Relaxed structures: Hf3Zr2N5

Hydrostatic pressure was applied to Hf3Zr2N5. The atoms and the lattice relaxed at each pressure.

Hf3Zr2N5 (R-3m), at 4 GPa, relaxed in r2SCAN (VASP):
{"group": "R-3m", "cell": {"a": 3.193, "c": 39.293}, "sites": [["Hf", "3a", 0, 0, 0], ["Hf", "6c", 0, 0, 0.2002], ["N", "3b", 0, 0, 0.5], ["N", "6c", 0, 0, 0.1022], ["N", "6c", 0, 0, 0.3016], ["Zr", "6c", 0, 0, 0.4005]]}

Hf3Zr2N5 (R-3m), at 4 GPa, relaxed in PBEsol (VASP):
{"group": "R-3m", "cell": {"a": 3.177, "c": 39.007}, "sites": [["Hf", "3a", 0, 0, 0], ["Hf", "6c", 0, 0, 0.2001], ["N", "3b", 0, 0, 0.5], ["N", "6c", 0, 0, 0.1017], ["N", "6c", 0, 0, 0.3013], ["Zr", "6c", 0, 0, 0.4004]]}

Hf3Zr2N5 (R-3m), at 8 GPa, relaxed in r2SCAN (VASP):
{"group": "R-3m", "cell": {"a": 3.18, "c": 39.111}, "sites": [["Hf", "3a", 0, 0, 0], ["Hf", "6c", 0, 0, 0.2002], ["N", "3b", 0, 0, 0.5], ["N", "6c", 0, 0, 0.1021], ["N", "6c", 0, 0, 0.3016], ["Zr", "6c", 0, 0, 0.4005]]}

Hf3Zr2N5 (R-3m), at 8 GPa, relaxed in PBEsol (VASP):
{"group": "R-3m", "cell": {"a": 3.163, "c": 38.833}, "sites": [["Hf", "3a", 0, 0, 0], ["Hf", "6c", 0, 0, 0.2001], ["N", "3b", 0, 0, 0.5], ["N", "6c", 0, 0, 0.1016], ["N", "6c", 0, 0, 0.3012], ["Zr", "6c", 0, 0, 0.4003]]}

Hf3Zr2N5 (R-3m), at 12 GPa, relaxed in r2SCAN (VASP):
{"group": "R-3m", "cell": {"a": 3.167, "c": 38.941}, "sites": [["Hf", "3a", 0, 0, 0], ["Hf", "6c", 0, 0, 0.2002], ["N", "3b", 0, 0, 0.5], ["N", "6c", 0, 0, 0.102], ["N", "6c", 0, 0, 0.3015], ["Zr", "6c", 0, 0, 0.4004]]}

Hf3Zr2N5 (R-3m), at 12 GPa, relaxed in PBEsol (VASP):
{"group": "R-3m", "cell": {"a": 3.15, "c": 38.669}, "sites": [["Hf", "3a", 0, 0, 0], ["Hf", "6c", 0, 0, 0.2001], ["N", "3b", 0, 0, 0.5], ["N", "6c", 0, 0, 0.1016], ["N", "6c", 0, 0, 0.3012], ["Zr", "6c", 0, 0, 0.4003]]}
